Na2ScSbS4 (P2/m)

Na2ScSbS4 was built from Na2ScSbSe4 (P2/m) by replacing Se by S.

r2SCAN: meta-GGA DFT (our DFT code), gave the structure
HSE06: hybrid DFT (VASP), at the r2SCAN geometry
PBEsol: plane-wave DFT (our DFT code), relaxed for itself
MACE-MPA-0: machine-learned potential, relaxed for itself

Computing times, on virtual CPUs of a shared AMD EPYC server
Method | k-points | One run
r2SCAN (our DFT code) | 4×6×4 | 44 s on 1 CPU
PBEsol (our DFT code) | 4×6×4 | 24 s on 1 CPU
revTPSS (VASP) | 4×6×4 | not given
MS0 (VASP) | 4×6×4 | not given
DD-r2SCANH (VASP) | 2×4×2 | not given
HSE06 (VASP) | 2×4×2 | not given
MACE-MPA-0 | n/a | under 1 s on 1 CPU
One run is the wall time to compute the 8-atom cell from scratch, at fixed geometry with those k-points, plus any analysis of its bands, orbitals and charges, which differs between methods. One run of DD-r2SCANH (VASP) leaves out the run for its permittivity.

Spin-orbit coupling is left out of the properties listed below, though the crystal holds Sb. The formation energy's elemental references include the S8 molecule.

The crystal is monoclinic (P2/m). Its primitive cell in fractional coordinates:
a, b, c = 6.762, 3.856, 6.948 Å; α, β, γ = 90°, 108.52°, 90°
Na 0 0 0
Na 0.5 0.5 0
Sc 0 0.5 0.5
S 0.2291 0 0.7186
S 0.7709 0 0.2814
S 0.2439 0.5 0.2737
S 0.7561 0.5 0.7263
Sb 0.5 0 0.5

Na has 6 S at 2.84 to 2.95 Å; Sc has 6 S at 2.62 to 2.63 Å; Sb has 6 S at 2.73 Å.

At 0 K, r2SCAN finds no imaginary vibration at the zone centre.

Band gap (eV): r2SCAN gives 1.61, HSE06 gives 2.17, PBEsol gives 1.33
Formation energy (eV/atom): r2SCAN gives −1.401, PBEsol gives −1.243, MACE-MPA-0 gives −1.201
Volume per atom (Å³): r2SCAN gives 21.47, PBEsol gives 21.05, MACE-MPA-0 gives 21.98
Mean static permittivity: r2SCAN gives 35.6, PBEsol gives 26.5
Bulk modulus (GPa): PBEsol gives 50, MACE-MPA-0 gives 44
Harmonic-mean electron mass (m_e): r2SCAN gives 0.908, PBEsol gives 0.832
Long-wavelength refractive index: r2SCAN gives 2.67, PBEsol gives 2.83
Shear modulus (GPa): PBEsol gives 32, MACE-MPA-0 gives 26

In r2SCAN the gap is indirect; the valence edge is mainly S p and Sb s; the conduction edge is mainly Sc d.